Orthorhombic Ce4Cu3PtIn2 from first principles

This crystal was derived from Ce2Pt2In (P4/mbm) by replacing 75% of the Pt by Cu in an ordered pattern.

r2SCAN: meta-GGA DFT, gave the structure
HSE06: hybrid DFT, at the r2SCAN geometry
PBEsol: plane-wave DFT, relaxed for itself

Computing times, on virtual CPUs of a shared AMD EPYC server
Method | k-points | One run
r2SCAN | 4×4×8 | 3.7 min on 4 CPUs
PBEsol | 4×4×8 | 74 s on 2 CPUs
HSE06 | 4×4×8 | 8.8 min on 8 CPUs
HSE12s | 4×4×8 | 11 min on 8 CPUs
One run is the wall time to compute the 10-atom cell from scratch, at fixed geometry with those k-points, plus any analysis of its bands, orbitals and charges, which differs between methods.

HSE06 tends to make a metal's bands too wide and its moments too large, so a GGA is often nearer to measurement. The density of states is a broadened average over interpolated bands, and can be 20% or more from the value at the Fermi level itself. A review of the runs doubts the density of states, as the average over energy may be far from the value at the Fermi level itself, and can even change the other way.

Formation energy (eV/atom): r2SCAN gives −0.473, PBEsol gives −0.393
Volume per atom (Å³): r2SCAN gives 22.30, PBEsol gives 21.56
Density of states within 0.4 eV of E_F (states/eV per atom): r2SCAN gives 3.42, HSE06 gives 1.31, PBEsol gives 3.66

It has no band gap in r2SCAN, and the states at the Fermi level are mainly Ce f. It has none in HSE06 or HSE12s either.

At 0 K, the machine-learned potential PET-OMat-S finds no imaginary vibration in a supercell of 20 atoms. Its r2SCAN energy of mixing from Ce2Pt2In and Ce2Cu2In in the P4/mbm structure is −14 meV/atom.

data_Ce4Cu3PtIn2
_symmetry_space_group_name_H-M 'Amm2'
_symmetry_Int_Tables_number 38
_cell_length_a 3.776
_cell_length_b 10.857
_cell_length_c 10.879
_cell_angle_alpha 90
_cell_angle_beta 90
_cell_angle_gamma 90
loop_
_atom_site_label
_atom_site_fract_x
_atom_site_fract_y
_atom_site_fract_z
In1 0.5 0.2461 0.2531
Ce1 0 0.3241 0.0034
Ce2 0 0 0.8214
Ce3 0 0 0.174
Cu1 0.5 0.3817 0.4991
Pt1 0.5 0 0.62
Cu2 0.5 0 0.3735